Computed properties of Ru2PtPdNi4 (Pmm2)

Ru2PtPdNi4 was modelled from Fe2PtPdNi4 (Pmm2; itself made from Ni3Fe by substitution) by replacing Fe by Ru.

r2SCAN: meta-GGA DFT (VASP), gave the structure
MACE-MPA-0: machine-learned potential, relaxed for itself

Computing times, on virtual CPUs of a shared AMD EPYC server
Method | k-points | One run
r2SCAN (VASP) | 10×11×5 | not given
r2SCAN (GPAW) | 10×11×5 | 12 min on 8 CPUs
rMS-RPBEl (VASP) | 10×11×5 | not given
LAK (VASP) | 10×11×5 | not given
MACE-MPA-0 | n/a | 1 s on 1 CPU
One run is the wall time to compute the 8-atom cell from scratch, at fixed geometry with those k-points, plus any analysis of its bands, orbitals and charges, which differs between methods.

The properties listed below are for a state with no moment on Ni. The density of states is a broadened average over interpolated bands, and can be 20% or more from the value at the Fermi level itself.

The crystal is orthorhombic (Pmm2). Its primitive cell in JSON:
{"lattice_angstrom": [[3.6822, 0.0, 0.0], [0.0, 3.7449, 0.0], [0.0, 0.0, 7.2565]], "species": ["Ru", "Ru", "Ni", "Ni", "Ni", "Ni", "Pd", "Pt"], "fractional": [[0.0, 0.0, 0.989], [0.0, 0.0, 0.5128], [0.5, 0.0, 0.2556], [0.0, 0.5, 0.7418], [0.5, 0.5, 0.5113], [0.5, 0.0, 0.7425], [0.0, 0.5, 0.2589], [0.5, 0.5, 0.988]]}

At 0 K, MACE-MPA-0 finds no imaginary vibration in a supercell of 32 atoms. In r2SCAN it is unstable against its elements.

Formation energy (eV/atom): r2SCAN gives 0.192, MACE-MPA-0 gives 0.143
Volume per atom (Å³): r2SCAN gives 12.51, MACE-MPA-0 gives 12.97
Bulk modulus (GPa): MACE-MPA-0 gives 228
Density of states at E_F (states/eV per atom): r2SCAN gives 1.61

It has no band gap in r2SCAN, and the states at the Fermi level are mainly Ni d and Ru d.